Monoclinic Al6N5As from first principles

This crystal was derived from Al6P5As (Pm; itself made from AlP by substitution) by replacing P by N.

Method
VASP relaxed the cell in PBEsol, with PBE PAW potentials (N, Al, As), a 520 eV cutoff, Gaussian smearing of 0.1 eV. A copy was also relaxed with the machine-learned potential PET-OMAD-S.

Computing times, on virtual CPUs of a shared server
Method | k-points | One run
PBEsol (VASP) | 5×9×4 | 2.8 min on 1 CPU
rSCAN (VASP) | 5×9×4 | 5.1 min on 2 CPUs
HSE06 (VASP) | 3×5×2 | 8.4 min on 4 CPUs
PET-OMAD-S | n/a | under 1 s on 1 CPU
One run is the wall time to compute the 12-atom cell from scratch, at fixed geometry with those k-points, plus any analysis of its bands, orbitals and charges, which differs between methods.

The density of states is a broadened average over interpolated bands, and can be 20% or more from the value at the Fermi level itself.

Structure
data_Al6N5As
_symmetry_space_group_name_H-M 'Pm'
_symmetry_Int_Tables_number 6
_cell_length_a 5.651
_cell_length_b 3.185
_cell_length_c 8.013
_cell_angle_alpha 90
_cell_angle_beta 90.33
_cell_angle_gamma 90
loop_
_atom_site_label
_atom_site_fract_x
_atom_site_fract_y
_atom_site_fract_z
Al1 0.9942 0 0.9891
Al2 0.509 0.5 0.0129
Al3 0.382 0 0.7075
Al4 0.1688 0.5 0.2827
Al5 0.7873 0.5 0.6787
Al6 0.6701 0 0.3368
N1 0.8223 0.5 0.9169
N2 0.3399 0 0.9406
N3 0.9918 0 0.2272
N4 0.6646 0 0.586
N5 0.5111 0.5 0.2494
As1 0.159 0.5 0.5722

Properties
Property | PBEsol | PET-OMAD-S
Formation energy (eV/atom) | −1.083 | −1.074
Volume per atom (Å³) | 12.02 | 12.06
Bulk modulus (GPa) | n/a | 157
Density of states within 0.4 eV of E_F (states/eV per atom) | 0.07 | n/a

It has no band gap in PBEsol.

Stability
At 0 K, PET-OMAD-S finds no imaginary vibration in a supercell of 24 atoms.